Computed properties of HfTi2Te3H6 (Cm)

This crystal was built from HfTeH2 (R3m) by replacing 66.7% of the Hf by Ti in an ordered pattern.

Method
Structure relaxed by r2SCAN in our DFT code. Also run on that structure: the hybrid HSE06 (VASP). Relaxed separately: PBEsol (our DFT code) and the machine-learned potential PET-MAD-S 1.6.

Computing times, on virtual CPUs of a shared AMD EPYC server
Method | k-points | One run
r2SCAN (our DFT code) | 6×6×6 | 93 s on 1 CPU
PBEsol (our DFT code) | 6×6×6 | 80 s on 1 CPU
HSE06 (VASP) | 3×3×3 | not given
PET-MAD-S 1.6 | n/a | under 1 s on 1 CPU
PBEsol+DMFT (w2dynamics) | 6×6×6 | not given
One run is the wall time to compute the 12-atom cell from scratch, at fixed geometry with those k-points, plus any analysis of its bands, orbitals and charges, which differs between methods. DMFT's k-points and times are for primitive cells, which can have fewer atoms, and one run covers its bands and all the iterations of its loop.

Spin-orbit coupling is left out of the properties listed below, though the crystal holds Te. The density of states is a broadened average over interpolated bands, and can be 20% or more from the value at the Fermi level itself.

Structure
The crystal is monoclinic (Cm). Its primitive cell in extended XYZ format, in Å:
12
Lattice="0 2.0127 -4.9104 0 -6.0075 0.0125 -5.2304 -3.0037 0.0063" pbc="T T T"
H -0.061 0.021 -4.618
H -1.682 -2.983 -4.612
H -3.487 -0.048 -4.805
H -3.487 -1.934 -4.221
H -5.087 -5.148 -4.183
H -1.886 -5.148 -4.183
Te -3.487 -3.942 -1.943
Te -0.04 -3.98 -1.957
Te -1.704 -0.977 -1.963
Ti -5.177 -8.934 -0.005
Ti -1.797 -2.927 -0.018
Hf -3.487 -3.973 -4.889

Properties
Property | Method and value
Band gap (eV) | r2SCAN gives 0.06, HSE06 gives 0.35, PBEsol gives 0.00
Formation energy (eV/atom) | r2SCAN gives −0.462, PBEsol gives −0.502, PET-MAD-S 1.6 gives −0.440
Volume per atom (Å³) | r2SCAN gives 12.85, PBEsol gives 12.24, PET-MAD-S 1.6 gives 13.06
Bulk modulus (GPa) | PET-MAD-S 1.6 gives 70
Density of states within 0.4 eV of E_F (states/eV per atom) | PBEsol gives 0.26

Dynamical mean-field theory (PBEsol+DMFT in w2dynamics; U = 3.7 eV and J = 0.57 eV on Ti d; a static U of 2 eV on Te p) describes the paramagnet at 600 K. Such results depend on U and J, and some true Mott insulators stay metals. The paramagnet is a semimetal, or has a gap too narrow to survive at this temperature. It has no large unscreened d moment.

Stability
At 0 K, r2SCAN finds no imaginary vibration at the zone centre. Its r2SCAN energy of mixing from HfTeH2 and TiTeH2 in the R3m structure is +9 meV/atom.